Relaxed structures: Mg2Cd3Se2Te3

Hydrostatic pressure was applied to Mg2Cd3Se2Te3. The atoms and the lattice relaxed at each pressure.

Mg2Cd3Se2Te3 (Imm2), at 2 GPa, relaxed in r2SCAN:
{"group": "Imm2", "cell": {"a": 4.437, "b": 4.438, "c": 31.02}, "sites": [["Cd", "2b", 0, 0.5, 0.4027], ["Cd", "2b", 0, 0.5, 0.7948], ["Cd", "2b", 0, 0.5, 0.9957], ["Mg", "2b", 0, 0.5, 0.2059], ["Mg", "2b", 0, 0.5, 0.6018], ["Se", "2a", 0, 0, 0.7478], ["Se", "2a", 0, 0, 0.9491], ["Te", "2a", 0, 0, 0.1538], ["Te", "2a", 0, 0, 0.3486], ["Te", "2a", 0, 0, 0.5498]]}

Mg2Cd3Se2Te3 (Imm2), at 4 GPa, relaxed in r2SCAN:
{"group": "Imm2", "cell": {"a": 4.39, "b": 4.393, "c": 30.555}, "sites": [["Cd", "2b", 0, 0.5, 0.0042], ["Cd", "2b", 0, 0.5, 0.2056], ["Cd", "2b", 0, 0.5, 0.5973], ["Mg", "2b", 0, 0.5, 0.398], ["Mg", "2b", 0, 0.5, 0.7941], ["Se", "2a", 0, 0, 0.5509], ["Se", "2a", 0, 0, 0.7526], ["Te", "2a", 0, 0, 0.1515], ["Te", "2a", 0, 0, 0.3461], ["Te", "2a", 0, 0, 0.9499]]}

Mg2Cd3Se2Te3 (Imm2), at 8 GPa, relaxed in r2SCAN:
{"group": "Imm2", "cell": {"a": 4.326, "b": 4.343, "c": 29.53}, "sites": [["Cd", "2a", 0, 0, 0.004], ["Cd", "2a", 0, 0, 0.2062], ["Cd", "2a", 0, 0, 0.5971], ["Mg", "2a", 0, 0, 0.3975], ["Mg", "2a", 0, 0, 0.7938], ["Se", "2b", 0, 0.5, 0.5509], ["Se", "2b", 0, 0.5, 0.7534], ["Te", "2b", 0, 0.5, 0.1519], ["Te", "2b", 0, 0.5, 0.3459], ["Te", "2b", 0, 0.5, 0.9494]]}
